Relaxed structures: CaNiAgSi2

In CaNiAgSi2, a fraction x of the Ca atoms was replaced by Sr. Every composition used one cell of 10 atoms with 2 of these sites, and the atoms and the lattice relaxed.

CaNiAgSi2 (F222), relaxed in r2SCAN (our DFT code):
{"group": "F222", "cell": {"a": 5.845, "b": 5.88, "c": 9.918}, "sites": [["Ag", "4c", 0.25, 0.25, 0.25], ["Ca", "4a", 0, 0, 0], ["Ni", "4d", 0.25, 0.25, 0.75], ["Si", "8g", 0, 0, 0.3809]]}

CaNiAgSi2 (F222), relaxed in PBEsol (our DFT code):
{"group": "F222", "cell": {"a": 5.801, "b": 5.836, "c": 9.865}, "sites": [["Ag", "4c", 0.25, 0.25, 0.25], ["Ca", "4a", 0, 0, 0], ["Ni", "4d", 0.25, 0.25, 0.75], ["Si", "8g", 0, 0, 0.3804]]}

CaNiAgSi2 (F222), relaxed in AM05 (VASP):
{"group": "F222", "cell": {"a": 5.797, "b": 5.832, "c": 9.858}, "sites": [["Ag", "4c", 0.25, 0.25, 0.25], ["Ca", "4a", 0, 0, 0], ["Ni", "4d", 0.25, 0.25, 0.75], ["Si", "8g", 0, 0, 0.3805]]}

CaNiAgSi2 (F222), relaxed in mBEEF (VASP):
{"group": "F222", "cell": {"a": 5.858, "b": 5.906, "c": 9.827}, "sites": [["Ag", "4c", 0.25, 0.25, 0.25], ["Ca", "4a", 0, 0, 0], ["Ni", "4d", 0.25, 0.25, 0.75], ["Si", "8g", 0, 0, 0.3801]]}

CaNiAgSi2 (F222), relaxed in HSE06 (our DFT code):
{"group": "F222", "cell": {"a": 5.872, "b": 5.916, "c": 9.862}, "sites": [["Ag", "4c", 0.25, 0.25, 0.25], ["Ca", "4a", 0, 0, 0], ["Ni", "4d", 0.25, 0.25, 0.75], ["Si", "8g", 0, 0, 0.3806]]}

CaNiAgSi2 (F222), relaxed in HISS (our DFT code):
{"group": "F222", "cell": {"a": 5.862, "b": 5.908, "c": 9.818}, "sites": [["Ag", "4c", 0.25, 0.25, 0.25], ["Ca", "4a", 0, 0, 0], ["Ni", "4d", 0.25, 0.25, 0.75], ["Si", "8g", 0, 0, 0.3808]]}

CaNiAgSi2 (F222), relaxed in vdW-DF-cx (SIESTA):
{"group": "F222", "cell": {"a": 5.854, "b": 5.882, "c": 9.933}, "sites": [["Ag", "4c", 0.25, 0.25, 0.25], ["Ca", "4a", 0, 0, 0], ["Ni", "4d", 0.25, 0.25, 0.75], ["Si", "8g", 0, 0, 0.381]]}

SrCaNi2Ag2Si4 (C222), relaxed in PBEsol (our DFT code):
{"group": "C222", "cell": {"a": 5.891, "b": 9.878, "c": 5.92}, "sites": [["Ag", "4k", 0.25, 0.25, 0.7471], ["Ca", "2c", 0, 0.5, 0.5], ["Ni", "4k", 0.25, 0.25, 0.2531], ["Si", "4g", 0, 0.378, 0], ["Si", "4h", 0, 0.1209, 0.5], ["Sr", "2a", 0, 0, 0]]}

SrCaNi2Ag2Si4 (C222), relaxed in AM05 (VASP):
{"group": "C222", "cell": {"a": 5.887, "b": 9.874, "c": 5.919}, "sites": [["Ag", "4k", 0.25, 0.25, 0.7471], ["Ca", "2c", 0, 0.5, 0.5], ["Ni", "4k", 0.25, 0.25, 0.2533], ["Si", "4g", 0, 0.3781, 0], ["Si", "4h", 0, 0.1208, 0.5], ["Sr", "2a", 0, 0, 0]]}

SrCaNi2Ag2Si4 (C222), relaxed in mBEEF (VASP):
{"group": "C222", "cell": {"a": 5.948, "b": 9.871, "c": 5.975}, "sites": [["Ag", "4k", 0.25, 0.25, 0.7473], ["Ca", "2c", 0, 0.5, 0.5], ["Ni", "4k", 0.25, 0.25, 0.2552], ["Si", "4g", 0, 0.3783, 0], ["Si", "4h", 0, 0.1211, 0.5], ["Sr", "2a", 0, 0, 0]]}

SrCaNi2Ag2Si4 (C222), relaxed in HSE06 (our DFT code):
{"group": "C222", "cell": {"a": 5.967, "b": 9.874, "c": 6.003}, "sites": [["Ag", "4k", 0.25, 0.25, 0.7473], ["Ca", "2c", 0, 0.5, 0.5], ["Ni", "4k", 0.25, 0.25, 0.254], ["Si", "4g", 0, 0.3785, 0], ["Si", "4h", 0, 0.1208, 0.5], ["Sr", "2a", 0, 0, 0]]}

SrCaNi2Ag2Si4 (C222), relaxed in HISS (our DFT code):
{"group": "C222", "cell": {"a": 5.958, "b": 9.825, "c": 5.995}, "sites": [["Ag", "4k", 0.25, 0.25, 0.7475], ["Ca", "2c", 0, 0.5, 0.5], ["Ni", "4k", 0.25, 0.25, 0.2541], ["Si", "4g", 0, 0.3788, 0], ["Si", "4h", 0, 0.1206, 0.5], ["Sr", "2a", 0, 0, 0]]}

SrCaNi2Ag2Si4 (C222), relaxed in vdW-DF-cx (SIESTA):
{"group": "C222", "cell": {"a": 5.941, "b": 9.952, "c": 5.968}, "sites": [["Ag", "4k", 0.25, 0.25, 0.7473], ["Ca", "2c", 0, 0.5, 0.5], ["Ni", "4k", 0.25, 0.25, 0.2535], ["Si", "4g", 0, 0.3789, 0], ["Si", "4h", 0, 0.1202, 0.5], ["Sr", "2a", 0, 0, 0]]}

SrNiAgSi2 (F222), relaxed in r2SCAN (our DFT code):
{"group": "F222", "cell": {"a": 6.035, "b": 6.051, "c": 9.968}, "sites": [["Ag", "4c", 0.25, 0.25, 0.25], ["Ni", "4d", 0.25, 0.25, 0.75], ["Si", "8g", 0, 0, 0.3771], ["Sr", "4a", 0, 0, 0]]}

SrNiAgSi2 (F222), relaxed in PBEsol (our DFT code):
{"group": "F222", "cell": {"a": 5.974, "b": 5.993, "c": 9.907}, "sites": [["Ag", "4c", 0.25, 0.25, 0.25], ["Ni", "4d", 0.25, 0.25, 0.75], ["Si", "8g", 0, 0, 0.3768], ["Sr", "4a", 0, 0, 0]]}

SrNiAgSi2 (F222), relaxed in AM05 (VASP):
{"group": "F222", "cell": {"a": 5.973, "b": 5.994, "c": 9.901}, "sites": [["Ag", "4c", 0.25, 0.25, 0.25], ["Ni", "4d", 0.25, 0.25, 0.75], ["Si", "8g", 0, 0, 0.3769], ["Sr", "4a", 0, 0, 0]]}

SrNiAgSi2 (F222), relaxed in HSE06 (our DFT code):
{"group": "F222", "cell": {"a": 6.062, "b": 6.076, "c": 9.897}, "sites": [["Ag", "4c", 0.25, 0.25, 0.25], ["Ni", "4d", 0.25, 0.25, 0.75], ["Si", "8g", 0, 0, 0.3772], ["Sr", "4a", 0, 0, 0]]}

SrNiAgSi2 (F222), relaxed in vdW-DF-cx (SIESTA):
{"group": "F222", "cell": {"a": 6.026, "b": 6.043, "c": 9.982}, "sites": [["Ag", "4c", 0.25, 0.25, 0.25], ["Ni", "4d", 0.25, 0.25, 0.75], ["Si", "8g", 0, 0, 0.3778], ["Sr", "4a", 0, 0, 0]]}
